Relaxed structures: Au3Ag2Sn3

Films of Au3Ag2Sn3 were cut with (11-20) or (10-11) faces. Each has the bulk's composition, and bare surfaces. Indices refer to the conventional cell of the ordered crystal (P63/mcm). The in-plane lattice was held at the bulk's, and all atoms relaxed.

Au3Ag2Sn3 (P63/mcm), relaxed in r2SCAN:
{"group": "P6_3/mcm", "cell": {"a": 8.244, "c": 5.882}, "sites": [["Ag", "4d", "1/3", "2/3", 0], ["Au", "6g", 0, 0.3663, 0.25], ["Sn", "6g", 0, 0.2956, 0.75]]}

The (11-20) surface of Au3Ag2Sn3 (P63/mcm), 8.2 Å film, relaxed in PBEsol:
32
Lattice="5.7061 0 0 0 14.2066 0 0 0 20.6374" pbc="T T F"
Au 1.427 2.674 6.765
Sn 4.28 3.045 6.783
Sn 4.28 11.162 6.783
Au 1.427 11.533 6.765
Sn 4.28 0 7.119
Au 1.427 0 7.249
Sn 1.427 4.463 8.755
Sn 1.427 9.743 8.755
Ag 2.856 1.574 9.199
Ag 5.703 1.574 9.199
Ag 2.856 12.633 9.199
Ag 5.703 12.633 9.199
Sn 4.28 7.103 9.28
Au 4.28 4.1 9.383
Au 1.427 7.103 9.435
Au 4.28 10.107 9.383
Au 4.28 0 11.202
Au 1.427 3.004 11.255
Au 1.427 11.203 11.255
Sn 1.427 0 11.357
Ag 0.003 5.529 11.438
Ag 2.85 5.529 11.438
Ag 0.003 8.677 11.438
Ag 2.85 8.677 11.438
Sn 4.28 2.64 11.882
Sn 4.28 11.566 11.882
Au 4.28 7.103 13.388
Sn 1.427 7.103 13.518
Sn 1.427 4.058 13.855
Au 4.28 4.429 13.872
Au 4.28 9.777 13.872
Sn 1.427 10.148 13.855

The (11-20) surface of Au3Ag2Sn3 (P63/mcm), 8.2 Å film, relaxed in r2SCAN:
32
Lattice="5.8817 0 0 0 14.2795 0 0 0 20.6374" pbc="T T F"
Au 1.47 2.69 6.806
Sn 4.411 3.011 6.775
Sn 4.411 11.268 6.775
Au 1.47 11.589 6.806
Sn 4.411 0 7.123
Au 1.47 0 7.239
Sn 1.47 4.469 8.782
Sn 1.47 9.811 8.782
Ag 2.947 1.555 9.233
Ag 5.876 1.555 9.233
Sn 4.411 7.14 9.229
Ag 2.947 12.724 9.233
Ag 5.876 12.724 9.233
Au 4.411 4.131 9.346
Au 1.47 7.14 9.34
Au 4.411 10.149 9.346
Au 4.411 0 11.297
Au 1.47 3.009 11.291
Au 1.47 11.27 11.291
Sn 1.47 0 11.409
Ag 0.006 5.585 11.405
Ag 2.935 5.585 11.405
Ag 0.006 8.695 11.405
Ag 2.935 8.695 11.405
Sn 4.411 2.671 11.855
Sn 4.411 11.609 11.855
Au 4.411 7.14 13.399
Sn 1.47 7.14 13.514
Au 4.411 4.45 13.831
Au 4.411 9.83 13.831
Sn 1.47 4.128 13.862
Sn 1.47 10.151 13.862

The (10-11) surface of Au3Ag2Sn3 (P63/mcm), 11.2 Å film, relaxed in PBEsol:
40
Lattice="9.9914 -0.0247 0 -3.3482 7.4877 0 0 0 23.8841" pbc="T T F"
Sn 3.683 7.411 6.448
Au 4.354 4.842 7.078
Ag 1.559 5.393 7.346
Sn 0.275 2.651 7.552
Au -1.204 4.892 7.78
Ag 6.579 3.048 7.873
Au 5.098 0.636 8.213
Sn 6.428 6.054 8.42
Sn 3.489 2.8 8.565
Au 8.359 0.958 8.774
Ag 3.361 6.037 9.469
Sn 0.044 6.564 9.695
Au 1.281 4.013 9.956
Ag 8.388 3.433 10.205
Au 5.513 4.204 10.401
Sn 6.241 1.469 10.74
Sn 0.56 1.391 10.771
Au -2.279 6.117 11.142
Ag 4.993 6.911 11.514
Sn 3.251 3.893 11.942
Au 2.056 6.567 11.942
Ag -0.16 4.607 12.371
Au 8.629 2.009 12.742
Sn 3.065 0.049 13.145
Sn 6.911 4.23 13.113
Au 1.512 2.415 13.483
Ag -3.179 7.246 13.679
Au 4.475 5.441 13.928
Sn 6.748 0.577 14.19
Ag 1.581 5.241 14.415
Au -1.315 5.617 15.11
Sn 3.908 2.987 15.319
Sn -0.477 2.966 15.464
Au 4.447 0.345 15.671
Ag 1.662 0.85 16.011
Au 8.825 0.392 16.104
Sn 6.161 5.283 16.332
Ag 3.262 6.154 16.538
Au 1.808 3.704 16.806
Sn 0.342 5.917 17.436
